PtPd2Cu9 (I4/mmm)

This crystal was modelled from PtPd2Cu9 (P4/mmm) by rearranging the Pd and Pt atoms into a pattern of space group I4/mmm.

How was it computed?
Structure relaxed by r2SCAN in the program VASP. Relaxed separately: PBEsol (GPAW) and the machine-learned potential MACE-MPA-0.

Computing times, on virtual CPUs of a shared Intel Xeon server
Method | k-points | One run
r2SCAN (VASP) | 6×6×6 | not given
r2SCAN (GPAW) | 6×6×6 | 67 min on 8 CPUs
PBEsol (GPAW) | 6×6×6 | 19 min on 8 CPUs
MACE-MPA-0 | n/a | 1 s on 1 CPU
One run is the wall time to compute the 24-atom cell from scratch, at fixed geometry with those k-points, plus any analysis of its bands, orbitals and charges, which differs between methods.

The density of states is a broadened average over interpolated bands, and can be 20% or more from the value at the Fermi level itself. The k-mesh alone can make changes of about 3% in the density of states, so its trend here is hardly resolved.

Where are the atoms?
Tetragonal, I4/mmm (No. 139), with a = 5.204 Å, c = 22.106 Å
Cu 8g (0, 1/2, 0.1666), 16m (0.250, 0.250, 0.0833), 4c (0, 1/2, 0), 8f (1/4, 1/4, 1/4)
Pd 2a (0, 0, 0), 2b (0, 0, 1/2), 4e (0, 0, 0.1662)
Pt 4e (0, 0, 0.3330)

What does the calculation predict?
Property | Method and value
Formation energy (eV/atom) | r2SCAN gives −0.126, PBEsol gives −0.109, MACE-MPA-0 gives −0.120
Volume per atom (Å³) | r2SCAN gives 12.47, PBEsol gives 12.35, MACE-MPA-0 gives 12.93
Bulk modulus (GPa) | MACE-MPA-0 gives 147
Density of states within 0.4 eV of E_F (states/eV per atom) | r2SCAN gives 0.36, PBEsol gives 0.40

It has no band gap in r2SCAN.

What is known of its stability?
At 0 K, MACE-MPA-0 finds no imaginary vibration at the zone centre.